Relaxed structures: MgZnSSe

The amount of Ga in MgZnSSe was varied, by putting it in place of one Zn atom (next to 1 S and 3 Se) in cells of 32 and 16 atoms. In each cell the atoms and the lattice relaxed.

MgZnSSe (Pm), relaxed in r2SCAN (VASP):
{"group": "Pm", "cell": {"a": 5.674, "b": 3.997, "c": 8.002, "beta": 90.04}, "sites": [["Mg", "1a", 0.0132, 0, 0.3833], ["Mg", "1a", 0.9861, 0, 0.8656], ["S", "1a", 0.7372, 0, 0.6181], ["S", "1b", 0.2624, 0.5, 0.3803], ["Se", "1a", 0.7392, 0, 0.1304], ["Se", "1b", 0.2621, 0.5, 0.8705], ["Zn", "1b", 0.4891, 0.5, 0.1344], ["Zn", "1b", 0.5106, 0.5, 0.6173]]}

MgZnSSe (Pm), relaxed in MS2 (GPAW):
{"group": "Pm", "cell": {"a": 5.663, "b": 3.999, "c": 8.009, "beta": 90.0}, "sites": [["Mg", "1a", 0.0141, 0, 0.866], ["Mg", "1a", 0.9866, 0, 0.3837], ["S", "1a", 0.2627, 0, 0.6184], ["S", "1b", 0.7377, 0.5, 0.3801], ["Se", "1a", 0.2618, 0, 0.1309], ["Se", "1b", 0.7366, 0.5, 0.8705], ["Zn", "1b", 0.49, 0.5, 0.617], ["Zn", "1b", 0.5105, 0.5, 0.1335]]}

MgZnSSe (Pm), relaxed in LDA (SIESTA):
{"group": "Pm", "cell": {"a": 5.649, "b": 3.969, "c": 7.952, "beta": 90.04}, "sites": [["Mg", "1a", 0.0142, 0, 0.3847], ["Mg", "1a", 0.985, 0, 0.866], ["S", "1a", 0.7353, 0, 0.618], ["S", "1b", 0.2639, 0.5, 0.3803], ["Se", "1a", 0.7389, 0, 0.1318], ["Se", "1b", 0.2633, 0.5, 0.8695], ["Zn", "1b", 0.4874, 0.5, 0.1343], ["Zn", "1b", 0.5119, 0.5, 0.6154]]}

Ga substituting for Zn (next to 1 S and 3 Se) in MgZnSSe (Pm), 12.5% Ga, spin-polarized, relaxed in r2SCAN (VASP):
32
Lattice="-7.9894 -5.6596 0.0005 7.9894 -5.6596 0.0005 0 5.6563 8.1195" pbc="T T T"
Zn -1.973 -8.547 1.092
Zn 1.997 -8.524 1.087
Se -3.979 -7.113 1.064
Se 0.004 -7.089 1.064
Se 3.991 -7.089 1.064
Ga 1.997 -3.03 1.076
Zn -2.021 -2.887 1.092
Se -0.016 -1.454 1.063
S -5.992 -4.165 3.029
Mg -4 -5.583 3.127
Mg -0.021 -5.595 3.148
Mg 4.015 -5.595 3.148
S -2.007 -4.162 3.082
S 6.002 -4.162 3.082
Mg 0.006 0.076 3.127
S 1.997 -4.23 3.284
Zn -5.992 -2.758 4.906
S -0.009 -7.148 5.031
Zn -1.999 -2.786 5.003
Zn 5.994 -2.786 5.003
S -3.985 -1.488 5.031
S -0.012 -1.489 5.016
S 4.007 -1.489 5.016
Zn 1.997 -2.759 5.099
Se 1.997 1.429 6.862
Mg 0.003 -5.737 7.026
Mg -3.997 -0.077 7.026
Mg -0.025 -0.092 7.008
Mg 4.02 -0.092 7.008
Se -1.99 -4.158 7.074
Se 1.997 -4.165 7.12
Se -2.005 1.501 7.073

Ga substituting for Zn (next to 1 S and 3 Se) in MgZnSSe (Pm), 12.5% Ga, spin-polarized, relaxed in PBEsol (VASP):
32
Lattice="-7.967 -5.663 0.0004 7.967 -5.663 0.0004 0 5.6599 8.0706" pbc="T T T"
Zn -1.964 -8.559 1.089
Zn 1.992 -8.54 1.077
Se -3.95 -7.117 1.061
Se 0.006 -7.115 1.06
Se 3.977 -7.115 1.06
Ga 1.992 -2.994 1.07
Zn -2.019 -2.896 1.088
Se -0.033 -1.454 1.061
S -5.975 -4.16 3.019
Mg -3.985 -5.576 3.116
Mg -0.022 -5.601 3.128
Mg 4.005 -5.601 3.128
S -1.996 -4.154 3.068
S 5.979 -4.154 3.068
Mg 0.001 0.087 3.116
S 1.992 -4.218 3.222
Zn -5.975 -2.762 4.888
S -0.006 -7.167 5
Zn -1.993 -2.783 4.975
Zn 1.992 -2.762 5.045
Zn 5.976 -2.783 4.975
S -3.977 -1.504 4.999
S -0.008 -1.505 4.98
S 3.992 -1.505 4.98
Se 1.992 1.443 6.859
Mg -0.002 -5.738 6.978
Se -1.99 -4.151 7.03
Mg -3.982 -0.074 6.978
Mg -0.025 -0.102 6.967
Mg 4.008 -0.102 6.967
Se -1.993 1.512 7.03
Se 1.992 -4.16 7.062

Ga substituting for Zn (next to 1 S and 3 Se) in MgZnSSe (Pm), 12.5% Ga, spin-polarized, relaxed in LDA (SIESTA):
32
Lattice="-7.9449 -5.6443 0.0014 7.9449 -5.6443 0.0014 0 5.6397 8.0556" pbc="T T T"
Zn -1.958 -8.53 1.088
Zn 1.986 -8.513 1.076
Se -3.947 -7.091 1.065
Se 0.008 -7.077 1.063
Se 3.964 -7.077 1.063
Ga 1.986 -3.01 1.07
Zn -2.014 -2.886 1.086
Se -0.026 -1.447 1.064
S -5.959 -4.149 3.009
Mg -3.974 -5.558 3.111
Mg -0.023 -5.579 3.13
Mg 3.995 -5.579 3.13
S -1.991 -4.141 3.061
S 5.964 -4.141 3.061
Mg 0.001 0.086 3.11
S 1.986 -4.213 3.237
Zn -5.959 -2.747 4.866
S -0.007 -7.143 4.993
Zn -1.987 -2.772 4.959
Zn 5.96 -2.772 4.959
Zn 1.986 -2.747 5.041
S -3.965 -1.499 4.992
S -0.009 -1.498 4.971
S 3.982 -1.498 4.971
Se 1.986 1.43 6.828
Mg -0.002 -5.726 6.973
Se -1.982 -4.142 7.015
Mg -3.971 -0.082 6.972
Mg -0.026 -0.102 6.955
Mg 3.999 -0.102 6.955
Se -1.99 1.502 7.014
Se 1.986 -4.156 7.052

Ga substituting for Zn (next to 1 S and 3 Se) in MgZnSSe (Pm), 25% Ga, relaxed in r2SCAN (VASP):
16
Lattice="-4.0158 -5.6686 -0.0007 4.0158 -5.6686 -0.0007 0 -0.0016 8.1663" pbc="T T T"
Se -0.043 -7.086 1.071
Ga -2.008 -2.971 1.076
Zn 2.008 -2.887 1.101
Se 0.043 -1.417 1.072
S 2.008 -4.167 3.103
Mg -0.004 -11.266 3.172
Mg 0.004 -5.597 3.172
S -2.008 -4.213 3.212
Zn -2.008 -8.447 5.034
Zn 2.008 -8.434 5.021
S 0.009 -7.166 5.052
S -0.009 -1.497 5.053
Mg 0.009 -5.755 7.044
Se -2.008 -4.219 6.976
Mg -0.009 -0.086 7.045
Se 2.008 -4.165 7.117

Ga substituting for Zn (next to 1 S and 3 Se) in MgZnSSe (Pm), 25% Ga, relaxed in PBEsol (VASP):
16
Lattice="-3.9978 -5.6633 -0.001 3.9978 -5.6633 -0.001 0 -0.001 8.1337" pbc="T T T"
Se -0.04 -7.098 1.072
Ga -1.999 -2.966 1.064
Zn 1.999 -2.904 1.102
Se 0.04 -1.434 1.073
S 1.999 -4.156 3.096
Mg -0.003 -11.251 3.162
Mg 0.003 -5.588 3.163
S -1.999 -4.184 3.184
Zn -1.999 -8.441 5.013
Zn 1.999 -8.41 4.992
S 0.004 -7.168 5.03
S -0.004 -1.505 5.031
Se -1.999 -4.195 6.95
Mg 0.009 -5.754 7.017
Mg -0.009 -0.091 7.018
Se 1.999 -4.151 7.089

Ga substituting for Zn (next to 1 S and 3 Se) in MgZnSSe (Pm), 25% Ga, relaxed in LDA (SIESTA):
16
Lattice="-3.9917 -5.6515 -0.0005 3.9917 -5.6515 -0.0005 0 -0.0018 8.1104" pbc="T T T"
Se -0.043 -7.068 1.074
Ga -1.996 -2.963 1.063
Zn 1.996 -2.892 1.098
Se 0.043 -1.417 1.075
S 1.996 -4.148 3.086
Mg -0.002 -11.225 3.158
Mg 0.002 -5.573 3.159
S -1.996 -4.19 3.184
Zn -1.996 -8.42 4.996
Zn 1.996 -8.393 4.969
S 0.005 -7.156 5.016
S -0.005 -1.505 5.016
Se -1.996 -4.198 6.919
Mg 0.006 -5.745 6.999
Mg -0.006 -0.093 6.999
Se 1.996 -4.151 7.066
